Crystal record: Cr2Rh2GeSi (Pmc21)

This crystal was modelled from Mn2Rh2GeSi (Pmc21; itself made from Mn2Co2SiGe by substitution) by replacing Mn by Cr.

Our DFT code relaxed the cell in PBEsol, with our DFT code's soft PAW datasets, plane waves to 420 eV, Gaussian smearing of 0.1 eV. That geometry also served for r2SCAN (our DFT code) and LDA (VASP).

Computing times, on virtual CPUs of a shared Intel Xeon (Granite Rapids) server
Method | k-points | One run
PBEsol (our DFT code) | 8×4×5 | 1.9 min on 6 CPUs
LDA (VASP) | 8×4×5 | not given
r2SCAN (our DFT code) | 8×4×5 | 5.2 min on 2 CPUs
One run is the wall time to compute the 12-atom cell from scratch, at fixed geometry with those k-points, plus any analysis of its bands, orbitals and charges, which differs between methods.

The density of states is a broadened average over interpolated bands, and can be 20% or more from the value at the Fermi level itself. Bulk Cr2Rh2GeSi was computed with parallel spins. At its relaxed geometry under PBEsol, the lower of two antiparallel starts ends about 110 meV per magnetic atom lower, so the moment, gap and stability given are not the ground state's.

data_Cr2Rh2GeSi
_symmetry_space_group_name_H-M 'Pmc21'
_symmetry_Int_Tables_number 26
_cell_length_a 3.977
_cell_length_b 7.575
_cell_length_c 5.167
_cell_angle_alpha 90
_cell_angle_beta 90
_cell_angle_gamma 90
loop_
_atom_site_label
_atom_site_fract_x
_atom_site_fract_y
_atom_site_fract_z
Si1 0.5 0.3596 0.2082
Cr1 0.5 0.0241 0.0438
Cr2 0 0.5221 0.4592
Ge1 0 0.1411 0.7967
Rh1 0.5 0.6805 0.1841
Rh2 0 0.1936 0.308

Method | Formation energy (eV/atom) | Spin moment per atom (μB) | Volume per atom (Å³) | Density of states within 0.4 eV of E_F (states/eV per atom)
PBEsol | −0.345 | 0.76 | 12.97 | 0.77
r2SCAN | n/a | 1.03 | n/a | 0.48
LDA | n/a | 0.66 | n/a | 0.94

It has no band gap in PBEsol, and the states at the Fermi level are mainly Cr d and Rh d. The machine-learned potential SevenNet-0 has no result, as it relaxes the parent to another structure.